Relaxed structures: NpPd2Si2

Biaxial strain was applied to NpPd2Si2 in the (110) plane. Positive strain is tensile. Indices refer to the conventional cell of the ordered crystal (I4/mmm). The atoms and the rest of the lattice relaxed, so that the only stress is the imposed one.

NpPd2Si2 (I4/mmm), spin-polarized, not the ground state, relaxed in HSE06:
{"group": "I4/mmm", "cell": {"a": 4.162, "c": 10.079}, "sites": [["Np", "2a", 0, 0, 0], ["Pd", "4d", 0, 0.5, 0.25], ["Si", "4e", 0, 0, 0.383]]}

NpPd2Si2 (I4/mmm), +1.2% biaxial strain in the (110) plane, spin-polarized, not the ground state, relaxed in PBEsol:
{"group": "Fmmm", "cell": {"a": 5.585, "b": 5.745, "c": 10.37}, "sites": [["Np", "4a", 0, 0, 0], ["Pd", "8f", 0.25, 0.25, 0.25], ["Si", "8i", 0, 0, 0.388]]}

NpPd2Si2 (I4/mmm), +1.2% biaxial strain in the (110) plane, spin-polarized, not the ground state, relaxed in r2SCAN:
{"group": "Fmmm", "cell": {"a": 5.746, "b": 5.895, "c": 10.334}, "sites": [["Np", "4a", 0, 0, 0], ["Pd", "8f", 0.25, 0.25, 0.25], ["Si", "8i", 0, 0, 0.3852]]}

NpPd2Si2 (I4/mmm), +1.2% biaxial strain in the (110) plane, spin-polarized, not the ground state, relaxed in HSE06:
{"group": "Fmmm", "cell": {"a": 5.796, "b": 5.957, "c": 10.196}, "sites": [["Np", "4a", 0, 0, 0], ["Pd", "8f", 0.25, 0.25, 0.25], ["Si", "8i", 0, 0, 0.3836]]}

NpPd2Si2 (I4/mmm), +2.4% biaxial strain in the (110) plane, spin-polarized, not the ground state, relaxed in PBEsol:
{"group": "Fmmm", "cell": {"a": 5.524, "b": 5.813, "c": 10.493}, "sites": [["Np", "4a", 0, 0, 0], ["Pd", "8f", 0.25, 0.25, 0.25], ["Si", "8i", 0, 0, 0.388]]}

NpPd2Si2 (I4/mmm), +2.4% biaxial strain in the (110) plane, spin-polarized, not the ground state, relaxed in r2SCAN:
{"group": "Fmmm", "cell": {"a": 5.663, "b": 5.965, "c": 10.457}, "sites": [["Np", "4a", 0, 0, 0], ["Pd", "8f", 0.25, 0.25, 0.25], ["Si", "8i", 0, 0, 0.3855]]}

NpPd2Si2 (I4/mmm), +2.4% biaxial strain in the (110) plane, spin-polarized, not the ground state, relaxed in HSE06:
{"group": "Fmmm", "cell": {"a": 5.699, "b": 6.028, "c": 10.317}, "sites": [["Np", "4a", 0, 0, 0], ["Pd", "8f", 0.25, 0.25, 0.25], ["Si", "8i", 0, 0, 0.3841]]}

NpPd2Si2 (I4/mmm), +3.6% biaxial strain in the (110) plane, spin-polarized, not the ground state, relaxed in PBEsol:
{"group": "Fmmm", "cell": {"a": 5.482, "b": 5.881, "c": 10.616}, "sites": [["Np", "4a", 0, 0, 0], ["Pd", "8f", 0.25, 0.25, 0.25], ["Si", "8i", 0, 0, 0.3877]]}

NpPd2Si2 (I4/mmm), +3.6% biaxial strain in the (110) plane, spin-polarized, not the ground state, relaxed in r2SCAN:
{"group": "Fmmm", "cell": {"a": 5.603, "b": 6.035, "c": 10.58}, "sites": [["Np", "4a", 0, 0, 0], ["Pd", "8f", 0.25, 0.25, 0.25], ["Si", "8i", 0, 0, 0.3852]]}

NpPd2Si2 (I4/mmm), +3.6% biaxial strain in the (110) plane, spin-polarized, not the ground state, relaxed in HSE06:
{"group": "Fmmm", "cell": {"a": 5.64, "b": 6.099, "c": 10.438}, "sites": [["Np", "4a", 0, 0, 0], ["Pd", "8f", 0.25, 0.25, 0.25], ["Si", "8i", 0, 0, 0.3837]]}

NpPd2Si2 (I4/mmm), +3.6% biaxial strain in the (110) plane, other dimensions held, spin-polarized, not the ground state, relaxed in PBEsol:
{"group": "Fmmm", "cell": {"a": 5.677, "b": 5.881, "c": 10.616}, "sites": [["Np", "4a", 0, 0, 0], ["Pd", "8f", 0.25, 0.25, 0.25], ["Si", "8i", 0, 0, 0.3868]]}

NpPd2Si2 (I4/mmm), +3.6% biaxial strain in the (110) plane, other dimensions held, spin-polarized, not the ground state, relaxed in r2SCAN:
{"group": "Fmmm", "cell": {"a": 5.825, "b": 6.035, "c": 10.58}, "sites": [["Np", "4a", 0, 0, 0], ["Pd", "8f", 0.25, 0.25, 0.25], ["Si", "8i", 0, 0, 0.3837]]}
